GdNiPb (Pnma)

The starting structure is Materials Project mp-1212834.

VASP relaxed the atoms and the lattice in PBE+U, with PBE PAW potentials (Ni_pv, Gd, Pb_d), a 520 eV cutoff, Gaussian smearing of 0.1 eV, U = 6 eV on Gd f and 4×6×4 k-points along the computed cell's own vectors. The spins are collinear and spin–orbit coupling is left out, so no moment has an orbital part. An atom's moment is the part within a sphere round it, so the atoms' moments needn't add up to the cell's. In a test, a search of spin orders like the one below ended with antiparallel spins for three in four known antiferromagnets, and with parallel ones for seven in eight ferromagnets.

Computing times, on virtual CPUs of a shared Intel Xeon server
Method | k-points | Work | Runs | Total CPU time
PBE+U (VASP) | 4×6×4 | 1 cell of 12 atoms, relaxed | 6 | 20 h
A total includes any relaxation, mostly from another method's geometry, and further runs for band edges, spin states, other properties or references, whose cells and meshes can differ.

The PBE+U formation energy is against the pure elements, each relaxed by the same method, and has no fitted corrections. In a test on known compounds, such values lay typically 0.05 eV per atom from measured enthalpies, and over 0.18 in one case of ten. It doesn't show whether the crystal is stable against other compounds.

The crystal is orthorhombic, Pnma (No. 62), with a = 7.303 Å, b = 4.586 Å, c = 7.857 Å. These and the sites are of the conventional cell, and the computed one has 12 atoms.

Element | Site | Position | Spin moment in PBE+U (μB)
Ni | 4c | 0.2096, 1/4, 0.5847 | −0.07
Gd | 4c | 0.4858, 1/4, 0.3005 | 6.93
Pb | 4c | 0.1863, 3/4, 0.4134 | −0.01

Net spin moment of the 12-atom cell: PBE+U gives 28.77 μB
Formation energy: PBE+U gives −0.387 eV/atom
Volume: PBE+U gives 21.93 Å³ per atom

In PBE+U the state given has parallel spins, and no gap or one of under 0.1 eV. Its spins started with sizes of 1.5 μB on Ni and 7 μB on Gd. The crystal was first relaxed from a start with the spin of Gd opposed to those of the 3d metals, and two other patterns of signs were then tried at that geometry. The first state is the one given. The nearest other had antiparallel spins that cancel, and lay within 1 meV per atom of Gd of it, above or below. So small a difference leaves the true order open. The relaxation kept the symmetry of the atoms and their starting spins. Any distortions of under 0.02 Å were then averaged out.